Relaxed structures: NbSe2

The amount of As in a sheet of strained NbSe2 was varied, by putting it in place of one Se atom in cells of 36, 21 and 12 atoms. In each cell the atoms relaxed at a fixed lattice.

A sheet of NbSe2, under -0.75% of biaxial strain in its plane, relaxed in LDA (Quantum ESPRESSO):
3
Lattice="3.3737 0 0 -1.6868 2.9217 0 0 0 16.3615" pbc="T T F"
Se 0 1.948 6.509
Nb 1.687 0.974 8.181
Se 0 1.948 9.852

A sheet of NbSe2, under -0.75% of biaxial strain in its plane, relaxed in PBE (VASP):
3
Lattice="3.3737 0 0 -1.6868 2.9217 0 0 0 16.3615" pbc="T T F"
Se 0 1.948 6.458
Nb 1.687 0.974 8.181
Se 0 1.948 9.903

A sheet of NbSe2, under -0.75% of biaxial strain in its plane, relaxed in r2SCAN (VASP):
3
Lattice="3.3737 0 0 -1.6868 2.9217 0 0 0 16.3615" pbc="T T F"
Se 0 1.948 6.475
Nb 1.687 0.974 8.181
Se 0 1.948 9.886

As substituting for Se in a sheet of NbSe2, under -0.75% of biaxial strain in its plane, 4.17% As, relaxed in LDA (Quantum ESPRESSO):
36
Lattice="0 11.6867 0 -10.121 -5.8433 0 0 0 16.3615" pbc="T T F"
Se 0 1.948 6.432
Se -8.448 -0.963 6.494
Se -5.09 -0.991 6.527
Se -1.704 -0.967 6.494
Se -6.747 1.948 6.541
Se -3.376 1.93 6.494
Se -8.417 4.876 6.494
Se -5.031 4.853 6.527
Se -1.672 4.881 6.494
Se -6.745 7.773 6.494
Se -3.374 7.791 6.541
Se 0 7.825 6.527
Nb -8.483 -4.841 8.159
Nb -6.829 -1.995 8.184
Nb -3.385 -1.924 8.188
Nb -8.461 0.972 8.188
Nb -5.046 0.952 8.188
Nb -1.638 1.002 8.159
Nb -3.291 3.848 8.184
Nb 0 3.839 8.159
Nb -6.736 3.92 8.188
Nb -5.075 6.795 8.188
Nb -1.66 6.815 8.188
Nb 0 9.834 8.184
Se -5.097 -0.995 9.85
Se -6.747 1.948 9.838
Se -5.023 4.848 9.85
Se -3.374 7.791 9.838
Se 0 7.834 9.85
Se -8.453 -0.975 9.859
Se -1.695 -0.957 9.859
Se -3.363 1.932 9.859
As 0 1.948 9.913
Se -8.426 4.886 9.859
Se -1.668 4.868 9.859
Se -6.758 7.776 9.859

As substituting for Se in a sheet of NbSe2, under -0.75% of biaxial strain in its plane, 7.14% As, relaxed in LDA (Quantum ESPRESSO):
21
Lattice="-8.4341 2.9217 0 1.6868 -8.765 0 0 0 16.3615" pbc="T T F"
Se -6.747 -3.896 6.446
Se -1.686 -6.83 6.499
Se -3.355 -3.927 6.522
Se 0.018 -3.864 6.522
Se -5.072 -0.968 6.499
Se -1.723 -0.974 6.522
Se -6.737 1.955 6.499
Nb 0.047 -7.755 8.176
Nb -1.599 -4.906 8.186
Nb -5.115 -4.847 8.176
Nb -6.74 -2.006 8.176
Nb -3.449 -2.006 8.186
Nb -0.012 -1.853 8.186
Nb -5.06 0.974 8.179
Se -3.354 -3.926 9.839
Se 0.017 -3.863 9.839
Se -1.723 -0.975 9.839
Se -1.679 -6.827 9.863
As -6.747 -3.896 9.918
Se -5.073 -0.976 9.863
Se -6.743 1.959 9.863

As substituting for Se in a sheet of NbSe2, under -0.75% of biaxial strain in its plane, 12.5% As, relaxed in LDA (Quantum ESPRESSO):
12
Lattice="6.7473 0 0 -3.3737 5.8433 0 0 0 16.3615" pbc="T T F"
Se 0 1.948 6.483
Se 3.374 1.951 6.502
Se -1.69 4.868 6.502
Se 1.69 4.868 6.502
Nb 1.675 0.981 8.189
Nb 5.072 0.981 8.189
Nb 0 3.882 8.189
Nb 3.374 3.896 8.199
As 0 1.948 9.824
Se 3.374 1.958 9.862
Se -1.696 4.864 9.862
Se 1.696 4.864 9.862

As substituting for Se in a sheet of NbSe2, under -0.75% of biaxial strain in its plane, 12.5% As, relaxed in PBE (VASP):
12
Lattice="6.7473 0 0 -3.3737 5.8433 0 0 0 16.3615" pbc="T T F"
Se 0 1.948 6.412
Se 3.374 1.945 6.454
Se -1.684 4.871 6.454
Se 1.684 4.871 6.454
Nb 1.652 0.994 8.17
Nb 5.095 0.994 8.17
Nb 0 3.856 8.17
Nb 3.374 3.896 8.207
Se 3.374 1.947 9.906
Se -1.686 4.87 9.906
Se 1.686 4.87 9.906
As 0 1.948 9.96

As substituting for Se in a sheet of NbSe2, under -0.75% of biaxial strain in its plane, 12.5% As, relaxed in r2SCAN (VASP):
12
Lattice="6.7473 0 0 -3.3737 5.8433 0 0 0 16.3615" pbc="T T F"
Se 0 1.948 6.433
Se 3.374 1.948 6.476
Se -1.687 4.869 6.476
Se 1.687 4.869 6.476
Nb 1.648 0.996 8.186
Nb 5.099 0.996 8.186
Nb 0 3.851 8.186
Nb 3.374 3.896 8.193
As 0 1.948 9.899
Se 3.374 1.951 9.886
Se -1.689 4.868 9.886
Se 1.689 4.868 9.886
